Relaxed structures: In3AlN4

Biaxial strain was applied to In3AlN4 in the (100) plane. Positive strain is tensile. Indices refer to the conventional cell of the ordered crystal (Pm). On the hexagonal axes of the simpler crystal in which Al and In aren't told apart, (100) is of the type {0001}. The atoms and the rest of the lattice relaxed, so that the only stress is the imposed one.

In3AlN4 (Pm), -1.5% biaxial strain in the (100) plane, relaxed in r2SCAN (VASP):
{"group": "Pm", "cell": {"a": 5.614, "b": 3.368, "c": 5.882, "beta": 90.28}, "sites": [["Al", "1b", 0.9998, 0.5, 0.6652], ["In", "1a", 0.4984, 0, 0.8243], ["In", "1a", 0.9989, 0, 0.1645], ["In", "1b", 0.4974, 0.5, 0.3437], ["N", "1a", 0.1072, 0, 0.8053], ["N", "1a", 0.6177, 0, 0.1638], ["N", "1b", 0.1143, 0.5, 0.3636], ["N", "1b", 0.6643, 0.5, 0.6697]]}

In3AlN4 (Pm), -1.5% biaxial strain in the (100) plane, relaxed in PBEsol (Quantum ESPRESSO):
{"group": "Pm", "cell": {"a": 5.599, "b": 3.356, "c": 5.857, "beta": 90.29}, "sites": [["Al", "1b", 0.9999, 0.5, 0.6658], ["In", "1a", 0.4977, 0, 0.8246], ["In", "1a", 0.9988, 0, 0.1644], ["In", "1b", 0.4973, 0.5, 0.3431], ["N", "1a", 0.108, 0, 0.8066], ["N", "1a", 0.6186, 0, 0.1637], ["N", "1b", 0.1152, 0.5, 0.3621], ["N", "1b", 0.6625, 0.5, 0.6697]]}

In3AlN4 (Pm), -0.75% biaxial strain in the (100) plane, relaxed in r2SCAN (VASP):
{"group": "Pm", "cell": {"a": 5.585, "b": 3.394, "c": 5.927, "beta": 90.26}, "sites": [["Al", "1b", 0, 0.5, 0.665], ["In", "1a", 0.0007, 0, 0.1647], ["In", "1a", 0.4998, 0, 0.8246], ["In", "1b", 0.4991, 0.5, 0.3435], ["N", "1a", 0.1061, 0, 0.8051], ["N", "1a", 0.6165, 0, 0.1638], ["N", "1b", 0.1132, 0.5, 0.3637], ["N", "1b", 0.6626, 0.5, 0.6696]]}

In3AlN4 (Pm), -0.75% biaxial strain in the (100) plane, relaxed in PBEsol (Quantum ESPRESSO):
{"group": "Pm", "cell": {"a": 5.57, "b": 3.382, "c": 5.902, "beta": 90.26}, "sites": [["Al", "1b", 0.0002, 0.5, 0.6656], ["In", "1a", 0.0007, 0, 0.1646], ["In", "1a", 0.4991, 0, 0.8249], ["In", "1b", 0.499, 0.5, 0.343], ["N", "1a", 0.1069, 0, 0.8065], ["N", "1a", 0.6174, 0, 0.1638], ["N", "1b", 0.114, 0.5, 0.3621], ["N", "1b", 0.6608, 0.5, 0.6697]]}

In3AlN4 (Pm), +0.75% biaxial strain in the (100) plane, relaxed in r2SCAN (VASP):
{"group": "Pm", "cell": {"a": 5.527, "b": 3.445, "c": 6.016, "beta": 90.22}, "sites": [["Al", "1b", 0.0004, 0.5, 0.6645], ["In", "1a", 0.0043, 0, 0.1651], ["In", "1a", 0.5027, 0, 0.825], ["In", "1b", 0.5026, 0.5, 0.3432], ["N", "1a", 0.1041, 0, 0.8049], ["N", "1a", 0.6139, 0, 0.1639], ["N", "1b", 0.1108, 0.5, 0.3638], ["N", "1b", 0.6593, 0.5, 0.6696]]}

In3AlN4 (Pm), +0.75% biaxial strain in the (100) plane, relaxed in PBEsol (Quantum ESPRESSO):
{"group": "Pm", "cell": {"a": 5.511, "b": 3.433, "c": 5.991, "beta": 90.22}, "sites": [["Al", "1b", 0.0008, 0.5, 0.6651], ["In", "1a", 0.0042, 0, 0.165], ["In", "1a", 0.5021, 0, 0.8253], ["In", "1b", 0.5025, 0.5, 0.3427], ["N", "1a", 0.1048, 0, 0.8062], ["N", "1a", 0.6147, 0, 0.1639], ["N", "1b", 0.1115, 0.5, 0.3621], ["N", "1b", 0.6574, 0.5, 0.6696]]}

In3AlN4 (Pm), +1.5% biaxial strain in the (100) plane, relaxed in r2SCAN (VASP):
{"group": "Pm", "cell": {"a": 5.497, "b": 3.471, "c": 6.061, "beta": 90.2}, "sites": [["Al", "1b", 0.0006, 0.5, 0.6643], ["In", "1a", 0.006, 0, 0.1653], ["In", "1a", 0.5042, 0, 0.8252], ["In", "1b", 0.5043, 0.5, 0.3431], ["N", "1a", 0.1032, 0, 0.8047], ["N", "1a", 0.6125, 0, 0.164], ["N", "1b", 0.1096, 0.5, 0.3638], ["N", "1b", 0.6576, 0.5, 0.6696]]}

In3AlN4 (Pm), +1.5% biaxial strain in the (100) plane, relaxed in PBEsol (Quantum ESPRESSO):
{"group": "Pm", "cell": {"a": 5.48, "b": 3.458, "c": 6.036, "beta": 90.2}, "sites": [["Al", "1b", 0.0011, 0.5, 0.6649], ["In", "1a", 0.0059, 0, 0.1652], ["In", "1a", 0.5036, 0, 0.8255], ["In", "1b", 0.5042, 0.5, 0.3426], ["N", "1a", 0.1038, 0, 0.8061], ["N", "1a", 0.6133, 0, 0.164], ["N", "1b", 0.1103, 0.5, 0.3621], ["N", "1b", 0.6557, 0.5, 0.6696]]}

In3AlN4 (Pm), +1.5% biaxial strain in the (100) plane, other dimensions held, relaxed in r2SCAN (VASP):
{"group": "Pm", "cell": {"a": 5.553, "b": 3.471, "c": 6.061, "beta": 90.2}, "sites": [["Al", "1b", 0.0001, 0.5, 0.6642], ["In", "1a", 0.0042, 0, 0.1656], ["In", "1a", 0.5035, 0, 0.8252], ["In", "1b", 0.5028, 0.5, 0.343], ["N", "1a", 0.1042, 0, 0.805], ["N", "1a", 0.6136, 0, 0.1641], ["N", "1b", 0.1107, 0.5, 0.3637], ["N", "1b", 0.6588, 0.5, 0.6693]]}

In3AlN4 (Pm), +1.5% biaxial strain in the (100) plane, other dimensions held, relaxed in PBEsol (Quantum ESPRESSO):
{"group": "Pm", "cell": {"a": 5.541, "b": 3.458, "c": 6.036, "beta": 90.26}, "sites": [["Al", "1b", 0.0005, 0.5, 0.6648], ["In", "1a", 0.0041, 0, 0.1655], ["In", "1a", 0.5028, 0, 0.8254], ["In", "1b", 0.5027, 0.5, 0.3424], ["N", "1a", 0.1049, 0, 0.8064], ["N", "1a", 0.6145, 0, 0.1641], ["N", "1b", 0.1115, 0.5, 0.3622], ["N", "1b", 0.657, 0.5, 0.6693]]}
